Magnetic moments of Rb2Co2O3F2 (Cm)

The starting structure is that of K2Al2O3F2 (C2/m), with Al replaced by Co, and K replaced by Rb.

Method
VASP relaxed the atoms and the lattice in PBE+U, with PBE PAW potentials (O, F, Co, Rb_sv), a 520 eV cutoff, Gaussian smearing of 0.05 eV, U = 3.32 eV on Co d and 3×3×4 k-points along the computed cell's own vectors. r2SCAN was run once at that geometry, with no U, from the same starting spins. The spins are collinear and spin–orbit coupling is left out, so no moment has an orbital part. An atom's moment is the part within a sphere round it, so the atoms' moments needn't add up to the cell's. In a test, such moments on V to Ni lay typically 0.2 to 0.4 μB from measured ordered moments. In a test, a search of spin orders like the one below ended with antiparallel spins for three in four known antiferromagnets, and with parallel ones for seven in eight ferromagnets.

Computing times, on virtual CPUs of a shared Intel Xeon server
Method | k-points | Work | Runs | Total CPU time
PBE+U (VASP) | 3×3×4 | 1 cell of 18 atoms, relaxed | 37 | 44 h
r2SCAN (VASP) | 3×3×4 | 1 cell of 18 atoms, fixed geometry | 1 | 77 min
A total includes any relaxation, mostly from another method's geometry, and further runs for band edges, spin states, other properties or references, whose cells and meshes can differ.

The relaxed crystal lies within 0.1 Å of the higher symmetry C2/m. In a test of crystals so near a higher symmetry, about one in twenty had stopped over 1 meV per atom short of its minimum. The PBE+U formation energy is against the pure elements, each relaxed by the same method but with no U on Co. It includes the fitted corrections of Wang et al. (2021) that the Materials Project uses: −0.687 eV for each O, −0.462 eV for each F and −1.638 eV for each Co. In a test on known compounds, such values lay typically 0.05 eV per atom from measured enthalpies, and over 0.18 in one case of ten. It doesn't show whether the crystal is stable against other compounds.

Structure
The crystal is monoclinic, Cm (No. 8), with a = 11.888 Å, b = 8.473 Å, c = 6.796 Å, β = 94.1°. These and the sites are of the conventional cell, and the computed one has 18 atoms.

Element | Site | Position | Spin moment in PBE+U (μB) | Spin moment in r2SCAN (μB)
O | 4b | 0.2494, 0.2505, 0.9988 | 0.00 | 0.00
O | 2a | 0.8400, 0, 0.7610 | −0.36 | −0.40
O | 4b | 0.4996, 0.2501, 0.0009 | 0.00 | 0.00
O | 2a | 0.1608, 0, 0.2381 | 0.36 | 0.40
F | 4b | 0.1213, 0.3092, 0.3797 | 0.09 | 0.10
F | 4b | 0.3792, 0.1905, 0.6206 | −0.09 | −0.10
Co | 4b | 0.1297, 0.1970, 0.1332 | 2.90 | 2.80
Co | 4b | 0.3702, 0.3030, 0.8669 | −2.90 | −2.80
Rb | 2a | 0.8229, 0, 0.3549 | 0.00 | 0.00
Rb | 2a | 0.5888, 0, 0.7300 | 0.00 | 0.00
Rb | 2a | 0.4116, 0, 0.2711 | 0.00 | 0.00
Rb | 2a | 0.1772, 0, 0.6447 | 0.00 | 0.00

Results
Net spin moment of the 18-atom cell: PBE+U gives 0.00 μB, r2SCAN gives 0.00 μB
Formation energy: PBE+U gives −1.931 eV/atom
Volume: PBE+U gives 18.97 Å³ per atom

In PBE+U the state given has antiparallel spins that cancel, and a gap at the computed k-points. Its spins started with sizes of 0.6 μB on Co. The crystal was first relaxed from a start with parallel spins, and two other patterns of signs were then tried at that geometry. The lower lay 241 meV per atom of Co below the first state, so it was relaxed in its turn and is the one given. The first had parallel spins, with a net moment of 16.00 μB for this cell. An order that wasn't tried may lie lower. The relaxation kept the symmetry of the atoms and their starting spins. Any distortions of under 0.02 Å were then averaged out. The crystal started in the space group C2/m and ended in Cm. That change may belong to this one state at 0 K, and need not be seen in a sample.